Relaxed structures: MgIr8

The outermost plane of Ir on both faces of a (110) film of MgIr8 was replaced by Co, Ru or Pt. The film has 18 atoms in its cell. They relaxed, at the in-plane lattice that an earlier step gave it.

A (110) film of MgIr8, about 12 Å thick ({100} on the underlying cubic axes), relaxed in PBEsol:
18
Lattice="6.079 0 0 -1.2173 3.6493 0 0 0 22.7301" pbc="T T F"
Ir 0 0 6.653
Ir 3.702 1.235 6.662
Ir 1.16 2.415 6.662
Ir 1.881 0.627 8.444
Ir 2.981 3.022 8.444
Mg -0.609 1.825 8.532
Ir 0 0 10.45
Ir 3.64 1.214 10.413
Ir 1.222 2.435 10.413
Ir 1.83 0.61 12.317
Ir -0.609 1.825 12.28
Ir 3.032 3.039 12.317
Mg 0 0 14.199
Ir 3.589 1.197 14.286
Ir 1.272 2.452 14.286
Ir 1.769 0.59 16.068
Ir -0.609 1.825 16.077
Ir 3.093 3.059 16.068

A (110) film of MgIr8, about 12 Å thick ({100} on the underlying cubic axes), relaxed in r2SCAN:
18
Lattice="6.079 0 0 -1.2173 3.6493 0 0 0 22.7301" pbc="T T F"
Ir 0 0 6.625
Ir 3.705 1.236 6.634
Ir 1.157 2.414 6.634
Ir 1.879 0.627 8.422
Ir 2.983 3.023 8.422
Mg -0.609 1.825 8.516
Ir 0 0 10.446
Ir 3.642 1.215 10.406
Ir 1.22 2.435 10.406
Ir 1.828 0.61 12.324
Ir -0.609 1.825 12.284
Ir 3.033 3.039 12.324
Mg 0 0 14.214
Ir 3.592 1.198 14.308
Ir 1.27 2.451 14.308
Ir 1.765 0.589 16.096
Ir -0.609 1.825 16.105
Ir 3.096 3.06 16.096

A (110) film of MgIr8, about 12 Å thick ({100} on the underlying cubic axes), with Co for the outermost Ir, spin-polarized, relaxed in PBEsol:
18
Lattice="6.079 0 0 -1.2173 3.6493 0 0 0 22.4234" pbc="T T F"
Co 0 0 6.712
Co 3.722 1.241 6.673
Co 1.14 2.408 6.673
Ir 1.864 0.622 8.256
Ir 2.998 3.028 8.256
Mg -0.609 1.825 8.414
Ir 0 0 10.315
Ir 3.635 1.213 10.265
Ir 1.227 2.437 10.265
Ir -0.609 1.825 12.108
Ir 1.835 0.612 12.158
Ir 3.027 3.037 12.158
Mg 0 0 14.01
Ir 3.607 1.203 14.168
Ir 1.255 2.446 14.168
Co -0.609 1.825 15.712
Co 1.749 0.583 15.75
Co 3.113 3.066 15.75

A (110) film of MgIr8, about 12 Å thick ({100} on the underlying cubic axes), with Co for the outermost Ir, spin-polarized, relaxed in r2SCAN:
18
Lattice="6.079 0 0 -1.2173 3.6493 0 0 0 22.4234" pbc="T T F"
Co 0 0 6.578
Co 3.657 1.22 6.554
Co 1.205 2.43 6.554
Ir 1.861 0.621 8.269
Ir 3.001 3.029 8.269
Mg -0.609 1.825 8.368
Ir 0 0 10.31
Ir 3.64 1.214 10.25
Ir 1.222 2.435 10.25
Ir -0.609 1.825 12.113
Ir 1.83 0.611 12.173
Ir 3.031 3.039 12.173
Mg 0 0 14.055
Ir 3.61 1.204 14.154
Ir 1.252 2.445 14.154
Co -0.609 1.825 15.846
Co 1.814 0.605 15.869
Co 3.048 3.044 15.869

A (110) film of MgIr8, about 12 Å thick ({100} on the underlying cubic axes), with Ru for the outermost Ir, relaxed in PBEsol:
18
Lattice="6.079 0 0 -1.2173 3.6493 0 0 0 22.4234" pbc="T T F"
Ru 0 0 6.504
Ru 3.674 1.225 6.503
Ru 1.188 2.424 6.503
Ir 1.87 0.624 8.248
Ir 2.992 3.026 8.248
Mg -0.609 1.825 8.392
Ir 0 0 10.312
Ir 3.641 1.214 10.269
Ir 1.221 2.435 10.269
Ir -0.609 1.825 12.111
Ir 1.83 0.61 12.154
Ir 3.032 3.039 12.154
Mg 0 0 14.031
Ir 3.601 1.201 14.176
Ir 1.261 2.448 14.176
Ru 1.796 0.599 15.921
Ru -0.609 1.825 15.919
Ru 3.065 3.05 15.921

A (110) film of MgIr8, about 12 Å thick ({100} on the underlying cubic axes), with Ru for the outermost Ir, relaxed in r2SCAN:
18
Lattice="6.079 0 0 -1.2173 3.6493 0 0 0 22.4234" pbc="T T F"
Ru 0 0 6.474
Ru 3.678 1.227 6.471
Ru 1.183 2.422 6.471
Ir 1.87 0.624 8.222
Ir 2.992 3.026 8.222
Mg -0.609 1.825 8.377
Ir 0 0 10.31
Ir 3.644 1.215 10.263
Ir 1.218 2.434 10.263
Ir -0.609 1.825 12.113
Ir 1.826 0.609 12.161
Ir 3.035 3.04 12.161
Mg 0 0 14.046
Ir 3.601 1.201 14.202
Ir 1.261 2.448 14.202
Ru -0.609 1.825 15.95
Ru 1.792 0.598 15.953
Ru 3.07 3.052 15.953

A (110) film of MgIr8, about 12 Å thick ({100} on the underlying cubic axes), with Pt for the outermost Ir, relaxed in PBEsol:
18
Lattice="6.079 0 0 -1.2173 3.6493 0 0 0 22.4234" pbc="T T F"
Pt 0 0 6.47
Pt 3.651 1.218 6.465
Pt 1.211 2.432 6.465
Mg -0.609 1.825 8.298
Ir 1.836 0.612 8.37
Ir 3.026 3.037 8.37
Ir 3.64 1.214 10.236
Ir 1.222 2.435 10.236
Ir 0 0 10.291
Ir -0.609 1.825 12.132
Ir 1.83 0.61 12.188
Ir 3.032 3.039 12.188
Mg 0 0 14.125
Ir 3.634 1.212 14.054
Ir 1.227 2.437 14.054
Pt 1.82 0.607 15.959
Pt -0.609 1.825 15.953
Pt 3.042 3.042 15.959

A (110) film of MgIr8, about 12 Å thick ({100} on the underlying cubic axes), with Pt for the outermost Ir, relaxed in r2SCAN:
18
Lattice="6.079 0 0 -1.2173 3.6493 0 0 0 22.4234" pbc="T T F"
Pt 0 0 6.431
Pt 3.645 1.216 6.428
Pt 1.217 2.433 6.428
Mg -0.609 1.825 8.273
Ir 1.819 0.607 8.358
Ir 3.043 3.043 8.358
Ir 3.637 1.213 10.22
Ir 1.225 2.436 10.22
Ir 0 0 10.286
Ir -0.609 1.825 12.137
Ir 1.833 0.611 12.203
Ir 3.028 3.038 12.203
Ir 3.651 1.218 14.065
Ir 1.21 2.431 14.065
Mg 0 0 14.151
Pt 1.825 0.609 15.995
Pt -0.609 1.825 15.992
Pt 3.037 3.041 15.995
